Relaxed structures: MgCdGe2As4

One point defect at a time was put into MgCdGe2As4: Ge-on-Mg antisite; Cd vacancy; Cd interstitial. The perfect cell has 32 atoms. Its lattice was held, and the atoms relaxed.

A neutral Ge-on-Mg antisite in MgCdGe2As4 (I-4), 32-atom cell, relaxed in PBE (GPAW):
{"group": "I-4", "cell": {"a": 8.523, "c": 22.769}, "sites": [["As", "8g", 0.0085, 0.2554, 0.5603], ["As", "8g", 0.0127, 0.7618, 0.3098], ["As", "8g", 0.0144, 0.7567, 0.8138], ["As", "8g", 0.0146, 0.26, 0.0621], ["Cd", "8g", 0.2461, 0.2538, 0.374], ["Ge", "2b", 0, 0, 0.5], ["Ge", "4e", 0, 0, 0.2472], ["Ge", "4f", 0, 0.5, 0.002], ["Ge", "8g", 0.2442, 0.7513, 0.3751], ["Mg", "2a", 0, 0, 0], ["Mg", "2c", 0, 0.5, 0.25], ["Mg", "2d", 0, 0.5, 0.75]]}

A neutral Cd vacancy in MgCdGe2As4 (I-4), 32-atom cell, relaxed in PBE (GPAW):
{"group": "I-4", "cell": {"a": 8.523, "c": 22.769}, "sites": [["As", "8g", 0.0079, 0.2407, 0.3165], ["As", "8g", 0.0105, 0.7353, 0.5644], ["As", "8g", 0.0109, 0.235, 0.813], ["As", "8g", 0.0171, 0.7571, 0.0513], ["Cd", "2b", 0, 0, 0.5], ["Cd", "2c", 0, 0.5, 0.25], ["Cd", "2d", 0, 0.5, 0.75], ["Ge", "4e", 0, 0, 0.2527], ["Ge", "4f", 0, 0.5, 0.0002], ["Ge", "8g", 0.2422, 0.7516, 0.1223], ["Mg", "8g", 0.2374, 0.244, 0.1199]]}

A neutral Cd interstitial in MgCdGe2As4 (I-4), 32-atom cell, relaxed in PBE (GPAW):
33
Lattice="6.0268 -6.0268 0 6.0268 6.0268 0 -6.0268 0 11.3843" pbc="T T T"
As 4.638 -4.43 1.343
As 7.368 -1.459 1.384
As 1.379 -1.386 1.4
As 4.648 1.61 1.475
Ge 5.971 -2.97 2.834
Cd 9.049 0.163 2.835
Mg 3.017 3.17 2.813
Mg 2.988 0.034 2.856
Ge 6.087 3.139 2.861
As 4.477 -1.58 4.222
As 1.49 1.702 4.345
As 7.526 1.728 4.287
As 4.592 4.517 4.389
Cd 5.989 0.05 5.638
Ge 3.012 -2.928 5.679
Ge 3.033 3.095 5.838
Cd 0.029 0.122 5.957
As 1.594 4.624 7.127
As 1.698 -1.476 7.185
As 4.451 1.569 7.159
As -1.687 1.668 7.182
Ge -3.051 0.088 8.508
Ge 3.058 0.085 8.538
Mg 0.028 3.102 8.54
Mg -0.008 -2.911 8.558
As 1.455 -4.596 9.912
As 4.569 -1.287 9.924
As -1.516 -1.25 9.883
As 1.526 1.455 9.886
Cd 3.025 -2.963 11.225
Cd -3.032 -2.887 11.292
Ge -0.012 0.122 11.317
Ge -0.004 -5.95 11.368
